Relaxed structures: BaIn4Ga3

One point defect at a time was put into BaIn4Ga3: Ga vacancy (8-fold site); In vacancy; Ga-on-In antisite. The perfect cell has 32 atoms. Its lattice was held, and the atoms relaxed.

BaIn4Ga3 (P4/mmm), relaxed in r2SCAN:
{"group": "P4/mmm", "cell": {"a": 4.959, "c": 8.33}, "sites": [["Ba", "1a", 0, 0, 0], ["Ga", "1b", 0, 0, 0.5], ["Ga", "2h", 0.5, 0.5, 0.1519], ["In", "4i", 0, 0.5, 0.3199]]}

BaIn4Ga3 (P4/mmm), relaxed in PBEsol:
{"group": "P4/mmm", "cell": {"a": 4.923, "c": 8.24}, "sites": [["Ba", "1a", 0, 0, 0], ["Ga", "1b", 0, 0, 0.5], ["Ga", "2h", 0.5, 0.5, 0.152], ["In", "4i", 0, 0.5, 0.3188]]}

A neutral Ga vacancy (8-fold site) in BaIn4Ga3 (P4/mmm), 32-atom cell, relaxed in r2SCAN:
{"group": "I4/mmm", "cell": {"a": 9.918, "c": 16.659}, "sites": [["Ba", "4d", 0, 0.5, 0.25], ["Ba", "4e", 0, 0, 0.2556], ["Ga", "2b", 0, 0, 0.5], ["Ga", "4c", 0, 0.5, 0], ["Ga", "16m", 0.2491, 0.2491, 0.1741], ["In", "16n", 0, 0.2339, 0.0869], ["In", "16n", 0, 0.2548, 0.4096]]}

A neutral Ga vacancy (8-fold site) in BaIn4Ga3 (P4/mmm), 32-atom cell, relaxed in PBEsol:
{"group": "I4/mmm", "cell": {"a": 9.845, "c": 16.479}, "sites": [["Ba", "4d", 0, 0.5, 0.25], ["Ba", "4e", 0, 0, 0.2554], ["Ga", "2b", 0, 0, 0.5], ["Ga", "4c", 0, 0.5, 0], ["Ga", "16m", 0.2488, 0.2488, 0.1741], ["In", "16n", 0, 0.2331, 0.0873], ["In", "16n", 0, 0.2546, 0.4089]]}

A neutral In vacancy in BaIn4Ga3 (P4/mmm), 32-atom cell, relaxed in r2SCAN:
{"group": "Imm2", "cell": {"a": 9.918, "b": 9.918, "c": 16.659}, "sites": [["Ba", "4c", 0.2478, 0.5, 0.2534], ["Ba", "4c", 0.2489, 0.5, 0.749], ["Ga", "4c", 0.2409, 0.5, 0.4964], ["Ga", "4c", 0.2474, 0, 0.4983], ["Ga", "4d", 0, 0.2474, 0.1774], ["Ga", "4d", 0, 0.2496, 0.8271], ["Ga", "4d", 0, 0.2525, 0.3285], ["Ga", "4d", 0, 0.2533, 0.6751], ["In", "2a", 0, 0, 0.0879], ["In", "2a", 0, 0, 0.4059], ["In", "2a", 0, 0, 0.591], ["In", "2a", 0, 0, 0.9104], ["In", "2b", 0, 0.5, 0.0911], ["In", "2b", 0, 0.5, 0.5807], ["In", "2b", 0, 0.5, 0.9099], ["In", "8e", 0.2435, 0.2548, 0.4097], ["In", "8e", 0.2485, 0.2519, 0.0912]]}

A neutral In vacancy in BaIn4Ga3 (P4/mmm), 32-atom cell, relaxed in PBEsol:
{"group": "Imm2", "cell": {"a": 9.845, "b": 9.845, "c": 16.479}, "sites": [["Ba", "4c", 0.2484, 0, 0.7489], ["Ba", "4c", 0.249, 0, 0.2531], ["Ga", "4c", 0.239, 0, 0.4945], ["Ga", "4c", 0.2473, 0.5, 0.499], ["Ga", "4d", 0, 0.2395, 0.3309], ["Ga", "4d", 0, 0.2462, 0.6739], ["Ga", "4d", 0, 0.2502, 0.826], ["Ga", "4d", 0, 0.2532, 0.1792], ["In", "2a", 0, 0, 0.0925], ["In", "2a", 0, 0, 0.5808], ["In", "2a", 0, 0, 0.9097], ["In", "2b", 0, 0.5, 0.0884], ["In", "2b", 0, 0.5, 0.404], ["In", "2b", 0, 0.5, 0.5909], ["In", "2b", 0, 0.5, 0.91], ["In", "8e", 0.2461, 0.2475, 0.4091], ["In", "8e", 0.2469, 0.2496, 0.0917]]}

A neutral Ga-on-In antisite in BaIn4Ga3 (P4/mmm), 32-atom cell, relaxed in r2SCAN:
32
Lattice="0 9.9184 0 -9.9184 0 0 4.9592 4.9592 8.3297" pbc="T T T"
Ba 0 0.028 0.036
Ba 0 4.932 0.036
Ga -7.525 2.48 1.324
Ga -2.393 2.48 1.324
Ga -7.438 7.439 1.264
Ga -2.48 7.439 1.264
In -4.959 2.48 2.653
Ga 0 2.48 2.66
In -7.424 4.958 2.667
In -2.494 4.958 2.667
In -4.959 7.439 2.671
In 0 7.439 2.665
In -7.424 9.919 2.667
In -2.494 9.919 2.667
Ga 0 4.884 4.075
Ga 0 9.993 4.075
Ga -4.959 4.955 4.182
Ga -4.959 9.922 4.182
In 0 7.439 5.637
In 0 12.398 5.594
In -2.464 4.968 5.665
In 2.464 4.968 5.665
In -4.959 7.439 5.674
In -2.464 9.91 5.665
In 2.464 9.91 5.665
In -4.959 12.398 5.673
Ga -2.477 7.439 7.096
Ga 2.477 7.439 7.096
Ga -2.474 12.398 7.059
Ga 2.474 12.398 7.059
Ba 0 9.922 8.327
Ba 0 14.874 8.327

A neutral Ga-on-In antisite in BaIn4Ga3 (P4/mmm), 32-atom cell, relaxed in PBEsol:
32
Lattice="0 9.8452 0 -9.8452 0 0 4.9226 4.9226 8.2397" pbc="T T T"
Ba 0 0.027 0.035
Ba 0 4.895 0.035
Ga -7.382 7.384 1.247
Ga -2.463 7.384 1.247
Ga -7.477 2.461 1.315
Ga -2.368 2.461 1.315
In -4.923 2.461 2.606
Ga 0 2.461 2.626
In -7.368 4.925 2.629
In -2.477 4.925 2.629
In -4.923 7.384 2.634
In 0 7.384 2.623
In -7.368 9.842 2.629
In -2.477 9.842 2.629
Ga 0 4.855 4.03
Ga 0 9.913 4.03
Ga -4.923 4.917 4.137
Ga -4.923 9.851 4.137
In 0 12.307 5.543
In -2.445 4.936 5.613
In 2.445 4.936 5.613
In -4.923 7.384 5.624
In 0 7.384 5.585
In -2.445 9.832 5.613
In 2.445 9.832 5.613
In -4.923 12.307 5.618
Ga -2.456 7.384 7.026
Ga 2.456 7.384 7.026
Ga -2.454 12.307 6.978
Ga 2.454 12.307 6.978
Ba 0 9.851 8.235
Ba 0 14.762 8.235
